Relaxed structures: CsRbO6Cl2

One point defect at a time was put into CsRbO6Cl2: Cl vacancy (site 1 of 2); Cl vacancy (site 2 of 2). The perfect cell has 30 atoms. Its lattice was held, and the atoms relaxed.

A neutral Cl vacancy (site 1 of 2) in CsRbO6Cl2 (R3m), 30-atom cell, spin-polarized, relaxed in PBE (VASP):
29
Lattice="-3.1191 5.4024 0 -3.1191 -5.4024 0 0 0 18.6854" pbc="T T T"
Cl -3.12 -2.048 1.505
O -3.121 -3.469 2.011
O -4.334 -1.372 2.103
O -1.909 -1.372 2.106
Cs -3.12 1.503 2.978
O -3.121 5.339 5.051
O -5.088 0.603 5.377
O -1.153 0.606 5.375
Rb -3.12 -1.778 5.897
Cl -3.12 1.92 7.509
O -4.33 2.682 7.994
O -1.908 2.681 7.994
O -3.12 0.589 8.21
Cs -3.12 -5.256 8.954
Cl -3.12 -1.738 10.821
O -3.119 -3.131 11.406
O -4.336 -1.031 11.369
O -1.906 -1.029 11.369
Rb -3.12 1.803 12.26
Cl -3.12 5.366 13.837
O -5.025 0.662 14.403
O -1.215 0.662 14.403
O -3.12 3.964 14.401
Cs -3.119 -1.868 15.333
Cl -3.119 1.651 17.189
O -4.331 2.372 17.725
O -1.904 2.369 17.724
O -3.12 0.27 17.803
Rb -3.12 5.182 18.635

A neutral Cl vacancy (site 2 of 2) in CsRbO6Cl2 (R3m), 30-atom cell, spin-polarized, relaxed in PBE (VASP):
29
Lattice="-3.1191 5.4024 0 -3.1191 -5.4024 0 0 0 18.6854" pbc="T T T"
Cl -3.135 -1.75 1.351
O -3.136 -3.157 1.905
O -4.35 -1.057 1.921
O -1.921 -1.057 1.921
Cs -3.134 1.815 2.827
Cl -3.131 5.335 4.686
O -5.035 0.645 5.229
O -1.225 0.649 5.229
O -3.133 3.948 5.285
Rb -3.131 -1.926 6.108
Cl -3.132 1.624 7.694
O -3.131 0.225 8.268
O -4.345 2.325 8.256
O -1.918 2.325 8.256
Cs -3.132 5.189 9.168
Cl -3.135 -2.041 11.003
O -3.134 -3.47 11.475
O -4.349 -1.375 11.614
O -1.922 -1.374 11.612
Rb -3.136 1.464 12.34
O -3.14 -5.236 14.189
O -5.108 0.766 14.631
O -1.172 0.767 14.629
Cs -3.139 -1.698 15.185
Cl -3.139 1.937 17.051
O -4.35 2.688 17.551
O -1.927 2.683 17.555
O -3.142 0.587 17.719
Rb -3.137 -5.28 18.43
